Orthorhombic Y6Rh2Al5SnGe4 from first principles

This crystal was built from Y3RhAl3Ge2 (P-62m) by replacing 16.7% of the Al by In in an ordered pattern, then replacing In by Sn.

How was it computed?
Our DFT code relaxed the cell in r2SCAN, with our DFT code's soft PAW datasets, plane waves to 500 eV, Gaussian smearing of 0.1 eV. A copy was also relaxed with the hybrid HSE06 (our DFT code) and PBEsol (our DFT code).

Computing times, on virtual CPUs of a shared Intel Xeon server
Method | k-points | One run
r2SCAN (our DFT code) | 5×5×4 | 3.4 min on 2 CPUs
r2SCAN (GPAW) | 5×5×4 | not given
PBEsol (our DFT code) | 5×5×4 | 2.5 min on 2 CPUs
r2SCAN-L (VASP) | 5×5×4 | not given
MS-B86bl (VASP) | 5×5×4 | not given
r2SCAN+D3(BJ) (our DFT code) | 5×5×4 | 2 min on 2 CPUs
HSE06 (our DFT code) | 5×5×4 | 2.2 min on 16 CPUs
One run is the wall time to compute the 18-atom cell from scratch, at fixed geometry with those k-points, plus any analysis of its bands, orbitals and charges, which differs between methods.

HSE06 tends to make a metal's bands too wide and its moments too large, so a GGA is often nearer to measurement. The density of states is a broadened average over interpolated bands, and can be 20% or more from the value at the Fermi level itself.

Where are the atoms?
The crystal is orthorhombic (Amm2). Its primitive cell in extended XYZ format, in Å:
18
Lattice="6.9737 -0.0484 0 -3.5288 6.112 0 0 0 8.4841" pbc="T T T"
Sn -0.828 1.434 2.121
Al -0.796 1.378 6.363
Al -1.9 6.062 2.121
Al 1.593 0.009 6.363
Al 2.674 4.628 2.121
Al 2.641 4.689 6.363
Ge 3.356 2.013 2.121
Ge 3.49 2.001 6.363
Ge 0.024 4.164 2.121
Ge -0.032 4.042 6.363
Y -2.08 3.602 0.001
Y -2.08 3.602 4.241
Y 4.086 -0.018 8.468
Y 4.086 -0.018 4.258
Y 1.418 2.516 8.468
Y 1.418 2.516 4.258
Rh -3.493 6.05 8.443
Rh -3.493 6.05 4.283

What does the calculation predict?
Property | Method and value
Formation energy (eV/atom) | r2SCAN gives −0.929, HSE06 gives −0.986, PBEsol gives −0.897
Volume per atom (Å³) | r2SCAN gives 20.01, HSE06 gives 19.87, PBEsol gives 19.52
Density of states within 0.4 eV of E_F (states/eV per atom) | r2SCAN gives 0.35, HSE06 gives 0.29, PBEsol gives 0.37

It has no band gap in r2SCAN. It has none in HSE06 either.

What is known of its stability?
At 0 K, the machine-learned potential SevenNet-l3i5 finds no imaginary vibration in a supercell of 36 atoms.